Cd2MgZn3S6 (P1)

Cd2MgZn3S6 was derived from CdZn2S3 (Cc) by replacing 25% of the Zn by Mg in an ordered pattern.

Structure relaxed by r2SCAN in a DFT program. Also run on that structure: the hybrid HSE06. Relaxed separately: PBEsol.

Computing times, on virtual CPUs of a shared Intel Xeon server
Method | k-points | One run
r2SCAN | 4×4×4 | 5.2 min on 2 CPUs
PBEsol | 4×4×4 | 4.2 min on 1 CPU
HISS | 3×3×2 | 8.9 min on 1 CPU
HSE06 | 3×3×2 | 7.4 min on 1 CPU
One run is the wall time to compute the 12-atom cell from scratch, at fixed geometry with those k-points, plus any analysis of its bands, orbitals and charges, which differs between methods.

The formation energy's elemental references include the S8 molecule.

data_Cd2MgZn3S6
_symmetry_space_group_name_H-M 'P1'
_symmetry_Int_Tables_number 1
_cell_length_a 6.844
_cell_length_b 6.85
_cell_length_c 6.856
_cell_angle_alpha 60.04
_cell_angle_beta 80.36
_cell_angle_gamma 70.44
loop_
_atom_site_label
_atom_site_fract_x
_atom_site_fract_y
_atom_site_fract_z
S1 0.6187 0.5262 0.1627
S2 0.1349 0.6957 0.8262
S3 0.1323 0.3942 0.4868
S4 0.6315 0.8735 0.523
S5 0.6076 0.2323 0.8125
S6 0.1093 0.0341 0.1888
Mg1 0.9967 0.419 0.1656
Zn1 0.4981 0.5864 0.8291
Zn2 0.4969 0.2546 0.4951
Zn3 0.9985 0.7465 0.5088
Cd1 0.9998 0.0865 0.8275
Cd2 0.5004 0.9137 0.174

At 0 K, r2SCAN finds no imaginary vibration at the zone centre. Its r2SCAN energy of mixing from CdZn2S3 and CdMg2S3 in the Cc structure is +5 meV/atom.

Band gap (eV): r2SCAN gives 2.37, HSE06 gives 2.98, PBEsol gives 1.78
Formation energy (eV/atom): r2SCAN gives −1.040, PBEsol gives −0.856
Volume per atom (Å³): r2SCAN gives 21.87, PBEsol gives 21.45
Mean static permittivity: r2SCAN gives 8.4, PBEsol gives 8.9
Bulk modulus (GPa): PBEsol gives 68

In r2SCAN the gap is direct; the valence edge is mainly S p; the conduction edge is mainly S s, Zn s and Cd s.